Computed properties of Ga3PtAg12 (Im-3m)

Ga3PtAg12 was modelled from PtAg3 (Pm-3m) by replacing 75% of the Pt by Ga in an ordered pattern.

We optimised the atoms and lattice with plane-wave r2SCAN in VASP, keeping the symmetry. For comparison we relaxed it with PBEsol (VASP) and the machine-learned potential PET-MAD-S 1.6.

Computing times, on virtual CPUs of a shared Intel Xeon server
Method | k-points | One run
r2SCAN (VASP) | 6×6×6 | 2.7 min on 8 CPUs
PBEsol (VASP) | 6×6×6 | 2.5 min on 2 CPUs
PET-MAD-S 1.6 | n/a | under 1 s on 1 CPU
One run is the wall time to compute the 16-atom cell from scratch, at fixed geometry with those k-points, plus any analysis of its bands, orbitals and charges, which differs between methods.

The density of states is a broadened average over interpolated bands, and can be 20% or more from the value at the Fermi level itself.

The crystal is cubic (Im-3m). Its primitive cell in extended XYZ format, in Å:
16
Lattice="4.0696 4.0696 4.0696 -4.0696 4.0696 -4.0696 -4.0696 4.0696 4.0696" pbc="T T T"
Ag -4.07 6.103 -2.034
Ag -4.07 6.103 2.034
Ag 0 6.105 6.103
Ag 0 6.105 2.036
Ag -2.036 4.07 -2.036
Ag -2.036 4.07 2.036
Ag -2.034 8.139 2.034
Ag 2.036 4.07 2.036
Ag -2.034 6.103 4.07
Ag -2.036 6.105 0
Ag 2.034 6.103 4.07
Ag -6.103 6.105 0
Ga 0 0 0
Ga -4.07 4.07 0
Ga 0 4.07 4.07
Pt 0 4.07 0

Property | r2SCAN | PBEsol | PET-MAD-S 1.6
Formation energy (eV/atom) | 0.006 | −0.025 | 0.021
Volume per atom (Å³) | 16.85 | 16.30 | 16.95
Bulk modulus (GPa) | n/a | n/a | 81
Density of states within 0.4 eV of E_F (states/eV per atom) | 0.28 | 0.29 | n/a

It has no band gap in r2SCAN.

At 0 K, PET-MAD-S 1.6 finds no imaginary vibration at the zone centre. Its r2SCAN energy of mixing from PtAg3 and GaAg3 in the Pm-3m structure is −9 meV/atom.